Relaxed structures: Zr2In

Films of Zr2In were cut with (001) or (100) faces. Each has the bulk's composition, and bare surfaces. Indices refer to the conventional cell of the ordered crystal (C2/m). The in-plane lattice was held at the bulk's, and all atoms relaxed.

Zr2In (C2/m), relaxed in PBEsol:
{"group": "C2/m", "cell": {"a": 11.855, "b": 3.214, "c": 7.111, "beta": 104.19}, "sites": [["In", "4i", 0.0304, 0.5, 0.3044], ["Zr", "4i", 0.1406, 0, 0.0271], ["Zr", "4i", 0.1929, 0, 0.6324]]}

The (001) surface of Zr2In (C2/m), 13.8 Å film, relaxed in r2SCAN:
12
Lattice="3.2822 0 0 -1.6411 5.9835 0 0 0 24.9622" pbc="T T F"
Zr 1.641 4.715 6.539
In 1.641 1.425 6.724
Zr 0 3.283 8.684
Zr 1.641 5.949 9.294
In 1.641 1.892 11.065
Zr 0 4.629 11.596
Zr 0 0.651 13.366
In 1.641 3.388 13.897
Zr 0 5.315 15.669
Zr 0 1.997 16.278
In 1.641 3.855 18.238
Zr 1.641 0.566 18.423

The (001) surface of Zr2In (C2/m), 13.8 Å film, relaxed in PBEsol:
12
Lattice="3.2143 0 0 -1.6072 5.9272 0 0 0 24.9622" pbc="T T F"
Zr 1.607 4.672 6.615
In 1.607 1.463 6.757
Zr 0 3.292 8.756
Zr 0 0.066 9.261
In 1.607 1.9 11.13
Zr 0 4.668 11.535
Zr 0 0.562 13.427
In 1.607 3.331 13.832
Zr 0 5.164 15.701
Zr 0 1.939 16.206
In 1.607 3.768 18.205
Zr 1.607 0.559 18.347

The (100) surface of Zr2In (C2/m), 11.5 Å film, relaxed in r2SCAN:
12
Lattice="3.2822 0 0 0 7.1771 0 0 0 23.7946" pbc="T T F"
In 1.641 2.133 6.564
Zr 0 7.049 7.797
Zr 0 3.98 8.322
Zr 1.641 1.779 9.761
Zr 1.641 5.897 10.191
In 0 3.673 11.562
In 0 0.57 12.233
Zr 1.641 5.523 13.603
Zr 1.641 2.464 14.033
Zr 0 0.263 15.472
Zr 0 4.371 15.997
In 1.641 2.11 17.231

The (100) surface of Zr2In (C2/m), 11.5 Å film, relaxed in PBEsol:
12
Lattice="3.2143 0 0 0 7.1116 0 0 0 23.7946" pbc="T T F"
In 1.607 2.095 6.576
Zr 0 6.931 7.821
Zr 0 3.938 8.371
Zr 1.607 1.723 9.722
Zr 1.607 5.847 10.24
In 0 3.602 11.557
In 0 0.602 12.238
Zr 1.607 5.469 13.554
Zr 1.607 2.482 14.073
Zr 0 0.266 15.424
Zr 0 4.385 15.973
In 1.607 2.11 17.219
